Ba2ZnAl (P4/mmm)

Ba2ZnAl was built from Ba2ZnIn (P4/mmm) by replacing In by Al.

We optimised the atoms and lattice with plane-wave r2SCAN in our DFT code, keeping the symmetry. For comparison we relaxed it with the hybrid HSE06 (our DFT code).

Computing times, on virtual CPUs of a shared AMD EPYC server
Method | k-points | One run
r2SCAN (our DFT code) | 7×7×10 | 29 s on 1 CPU
LAK (VASP) | 7×7×10 | not given
mBEEF (VASP) | 7×7×10 | not given
HSE06 (our DFT code) | 6×6×8 | 31 s on 4 CPUs
One run is the wall time to compute the 4-atom cell from scratch, at fixed geometry with those k-points, plus any analysis of its bands, orbitals and charges, which differs between methods.

A machine-learned potential finds that this structure, once disturbed, distorts and gains at least 25 meV per atom. The plasma energy is the unscreened one, from the bands' slopes on the Fermi surface, which was sampled on a fine grid of its own, and not on the k-mesh. It is not the plasmon's energy, which is shifted by transitions between bands. Among metals that have been measured, Drude fits to optical data mostly come within 10% of such values for simple and noble metals. They are up to about 40% lower for transition metals and their compounds, and lower still for strongly correlated ones. The mean over directions is a root mean square. The product ρλ of resistivity and mean free path follows from the Fermi surface alone, which was sampled on a fine grid of its own, and not on the k-mesh. It assumes one mean free path λ for all electrons, and gives neither ρ nor λ by itself. The smaller it is, the less resistivity a thin film's or wire's surfaces add. As a guide to real films it is rough: among metals that have been measured, fits to resistivity against thickness match it for some, and are larger for most, at times tenfold. The mean over directions is a harmonic one, and can be far from the value in any one direction: here the values in the basal plane and along c differ by a factor of up to 1.9. HSE06 tends to make a metal's bands too wide and its moments too large, so a GGA is often nearer to measurement.

Formation energy (eV/atom): r2SCAN gives −0.112, HSE06 gives −0.096
Volume per atom (Å³): r2SCAN gives 35.28, HSE06 gives 35.61
Drude plasma energy (mean over directions), in eV: r2SCAN gives 3.50
Resistivity times mean free path, ρλ (mean over directions), in 10⁻¹⁶ Ω m²: r2SCAN gives 21.3

It has no band gap in r2SCAN. It has none in HSE06 either. PBEsol in our DFT code disagrees on the volume per atom, giving 32.75 Å³.

At 0 K, PBEsol in our DFT code finds a vibration that is very soft or unstable.

{"space_group": "P4/mmm (No. 123)", "abc_angstrom": [5.887, 5.887, 4.071], "angles": [90, 90, 90], "sites": [["Zn", "1a", 0, 0, 0], ["Al", "1c", 0.5, 0.5, 0], ["Ba", "2e", 0, 0.5, 0.5]]}